Magnetic moments of LiCaVF6 (P-31c)

The starting structure is Materials Project mp-1211094.

VASP relaxed the atoms and the lattice in PBE+U, with PBE PAW potentials (Li_sv, F, Ca_pv, V_pv), a 520 eV cutoff, Gaussian smearing of 0.05 eV, U = 3.25 eV on V d and 5×5×2 k-points along the computed cell's own vectors. r2SCAN was run once at that geometry, with no U, from the same starting spins. The spins are collinear and spin–orbit coupling is left out, so no moment has an orbital part. An atom's moment is the part within a sphere round it, so the atoms' moments needn't add up to the cell's. In a test, such moments on V to Ni lay typically 0.2 to 0.4 μB from measured ordered moments. In a test, a search of spin orders like the one below ended with antiparallel spins for three in four known antiferromagnets, and with parallel ones for seven in eight ferromagnets.

Computing times, on virtual CPUs of a shared Intel Xeon server
Method | k-points | Work | Runs | Total CPU time
PBE+U (VASP) | 5×5×2 | 1 cell of 18 atoms, relaxed | 3 | 33 min
r2SCAN (VASP) | 5×5×2 | 1 cell of 18 atoms, fixed geometry | 1 | 50 min
A total includes any relaxation, mostly from another method's geometry, and further runs for band edges, spin states, other properties or references, whose cells and meshes can differ.

The PBE+U formation energy is against the pure elements, each relaxed by the same method but with no U on V. It includes the fitted corrections of Wang et al. (2021) that the Materials Project uses: −0.462 eV for each F and −1.700 eV for each V. In a test on known compounds, such values lay typically 0.05 eV per atom from measured enthalpies, and over 0.18 in one case of ten. It doesn't show whether the crystal is stable against other compounds.

The crystal is trigonal (P-31c). Its 18-atom cell in JSON:
{"lattice_angstrom": [[5.2232, 0.0, 0.0], [-2.6116, 4.5234, 0.0], [0.0, 0.0, 9.9058]], "species": ["Li", "Li", "F", "F", "F", "F", "F", "F", "F", "F", "F", "F", "F", "F", "Ca", "Ca", "V", "V"], "fractional": [[0.3333, 0.6667, 0.75], [0.6667, 0.3333, 0.25], [0.6542, 0.0122, 0.6391], [0.3458, 0.9878, 0.3609], [0.9878, 0.6419, 0.6391], [0.6542, 0.6419, 0.8609], [0.0122, 0.3581, 0.3609], [0.3458, 0.3581, 0.1391], [0.3581, 0.3458, 0.6391], [0.9878, 0.3458, 0.8609], [0.6419, 0.6542, 0.3609], [0.0122, 0.6542, 0.1391], [0.3581, 0.0122, 0.8609], [0.6419, 0.9878, 0.1391], [0.0, 0.0, 0.5], [0.0, 0.0, 0.0], [0.6667, 0.3333, 0.75], [0.3333, 0.6667, 0.25]]}

Spin moments in μB, in the same order of atoms:
PBE+U: 0.00 0.00 0.00 0.00 0.00 0.00 0.00 0.00 0.00 0.00 0.00 0.00 0.00 0.00 0.00 0.00 1.89 1.89
r2SCAN: 0.00 0.00 0.01 0.01 0.01 0.01 0.01 0.01 0.01 0.01 0.01 0.01 0.01 0.01 0.01 0.01 1.85 1.85

Net spin moment of the 18-atom cell: PBE+U gives 4.00 μB, r2SCAN gives 4.00 μB
Formation energy: PBE+U gives −3.591 eV/atom
Volume: PBE+U gives 13.00 Å³ per atom

In PBE+U the state given has parallel spins, and a gap at the computed k-points. Its spins started with sizes of 3 μB on V. The crystal was first relaxed from a start with parallel spins, and one other pattern of signs was then tried at that geometry. The first state is the one given. The other had antiparallel spins that cancel, and lay within 1 meV per atom of V of it, above or below. So small a difference leaves the true order open. The relaxation kept the symmetry of the atoms and their starting spins. Any distortions of under 0.02 Å were then averaged out.